Computed properties of Co4AuGa5 (P4/mmm)

The starting structure is a calculated one from the Alexandria database (agm006041960).

The geometry is from r2SCAN (VASP, 450 eV cutoff) under symmetry constraints. Single-point runs followed with LAK (VASP). Values from PBEsol (VASP) and the machine-learned potential SevenNet-l3i5 follow a separate relaxation.

Computing times, on virtual CPUs of a shared Intel Xeon server
Method | k-points | One run
r2SCAN (VASP) | 12×12×2 | not given
PBEsol (VASP) | 12×12×2 | not given
MS-PBEl (VASP) | 12×12×2 | not given
LAK (VASP) | 12×12×2 | not given
SevenNet-l3i5 | n/a | under 1 s on 1 CPU
PBEsol+DMFT (w2dynamics) | 12×12×2 | 9.3 min on 8 CPUs
One run is the wall time to compute the 10-atom cell from scratch, at fixed geometry with those k-points, plus any analysis of its bands, orbitals and charges, which differs between methods. DMFT's k-points and times are for primitive cells, which can have fewer atoms, and one run covers its bands and all the iterations of its loop.

A machine-learned potential finds that this structure, once disturbed, distorts and gains at least 7 meV per atom. r2SCAN tends to overstate a metal's moments. Optical values are for the mean permittivity over polarisations, from direct transitions, broadened by 0.1 eV or more, and lack excitons, local fields and phonons. They have a k-mesh of their own (16×16×4), which can leave them a few per cent off. Free electrons have Gaussian fillings of 0.2 eV here, and an assumed damping of 0.1 eV. In tests on known metals, the reflectance of orange or red light was typically 5 points off, but up to 30 in coloured ones such as copper and gold. In tests on known crystals, the index and extinction at 193 nm were typically 0.1 off, and at times 0.6. The density of states is a broadened average over interpolated bands, and can be 20% or more from the value at the Fermi level itself. The spins were started parallel, and another order may lie lower.

Formation energy (eV/atom): r2SCAN gives −0.157, PBEsol gives −0.275, SevenNet-l3i5 gives −0.244
Spin moment per atom (μB): r2SCAN gives 0.21, PBEsol gives 0.00, LAK gives 0.26
Volume per atom (Å³): r2SCAN gives 12.64, PBEsol gives 12.46, SevenNet-l3i5 gives 13.08
Reflectance at 589 nm (%): r2SCAN gives 48.7, PBEsol gives 50.5
Refractive index at 589 nm: r2SCAN gives 2.77, PBEsol gives 2.89
Extinction coefficient at 193 nm: r2SCAN gives 2.50, PBEsol gives 2.68
Density of states at E_F (states/eV per atom): r2SCAN gives 0.40, PBEsol gives 0.56, LAK gives 0.39

It has no band gap in r2SCAN, and the states at the Fermi level are mainly Co d. Dynamical mean-field theory (PBEsol+DMFT in w2dynamics; U = 7.3 eV and J = 0.88 eV on Co d) describes the paramagnet at 600 K. Such results depend on U and J. The paramagnet is a Fermi liquid. It has a mass enhancement of 1.5 and no large unscreened d moment.

At 0 K, SevenNet-l3i5 finds it unstable against strain.

The crystal is tetragonal, P4/mmm (No. 123), with a = 2.858 Å, c = 15.477 Å. Its sites are Co 2g (0, 0, 0.2229), 2g (0, 0, 0.4086); Ga 1d (1/2, 1/2, 1/2), 2h (1/2, 1/2, 0.1329), 2h (1/2, 1/2, 0.3166); Au 1a (0, 0, 0).